Relaxed structures: InN

Films of InN with (10-10) faces were cut to different thicknesses. Each has the bulk's composition, and bare surfaces. The in-plane lattice was held at the bulk's, and all atoms relaxed.

The (10-10) surface of InN (P63mc), 12.3 Å film, relaxed in r2SCAN (VASP):
16
Lattice="3.551 0 0 0 5.7282 0 0 0 23.2155" pbc="T T F"
N 1.776 0.771 6.481
In 1.776 2.796 6.756
In 0 0.115 7.41
N 0 3.684 7.511
N 0 0.791 9.543
In 0 2.954 9.615
In 1.776 0.115 10.549
N 1.776 3.667 10.593
N 1.776 0.803 12.623
In 1.776 2.979 12.667
In 0 0.09 13.6
N 0 3.655 13.673
N 0 0.82 15.705
In 0 2.98 15.806
In 1.776 5.66 16.459
N 1.776 3.635 16.735
